Relaxed structures: TiSi2O6

Hydrostatic pressure was applied to TiSi2O6. The atoms and the lattice relaxed at each pressure.

TiSi2O6 (C2), at 2.5 GPa, relaxed in PBE (Quantum ESPRESSO):
{"group": "C2", "cell": {"a": 9.215, "b": 4.857, "c": 5.585, "beta": 90.79}, "sites": [["O", "4c", 0.0817, 0.331, 0.2264], ["O", "4c", 0.1376, 0.7601, 0.8588], ["O", "4c", 0.2213, 0.9056, 0.4204], ["Si", "4c", 0.2355, 0.2277, 0.3405], ["Ti", "2a", 0, 0.5511, 0]]}

TiSi2O6 (C2), at 5 GPa, relaxed in PBE (Quantum ESPRESSO):
{"group": "C2", "cell": {"a": 8.987, "b": 4.736, "c": 5.479, "beta": 90.55}, "sites": [["O", "4c", 0.0696, 0.3314, 0.2397], ["O", "4c", 0.1457, 0.7751, 0.8699], ["O", "4c", 0.2201, 0.8896, 0.4103], ["Si", "4c", 0.23, 0.2236, 0.3404], ["Ti", "2a", 0, 0.5605, 0]]}

TiSi2O6 (C2), at 7.5 GPa, relaxed in PBE (Quantum ESPRESSO):
{"group": "C2", "cell": {"a": 8.798, "b": 4.645, "c": 5.415, "beta": 90.54}, "sites": [["O", "4c", 0.061, 0.3308, 0.2471], ["O", "4c", 0.1507, 0.786, 0.8755], ["O", "4c", 0.2186, 0.8787, 0.4042], ["Si", "4c", 0.2263, 0.2208, 0.3404], ["Ti", "2a", 0, 0.5672, 0]]}

TiSi2O6 (C2), at 10 GPa, relaxed in PBE (Quantum ESPRESSO):
{"group": "C2", "cell": {"a": 8.618, "b": 4.577, "c": 5.374, "beta": 90.78}, "sites": [["O", "4c", 0.0537, 0.33, 0.2519], ["O", "4c", 0.1548, 0.7942, 0.8788], ["O", "4c", 0.2163, 0.8708, 0.4006], ["Si", "4c", 0.2234, 0.2186, 0.3405], ["Ti", "2a", 0, 0.5728, 0]]}
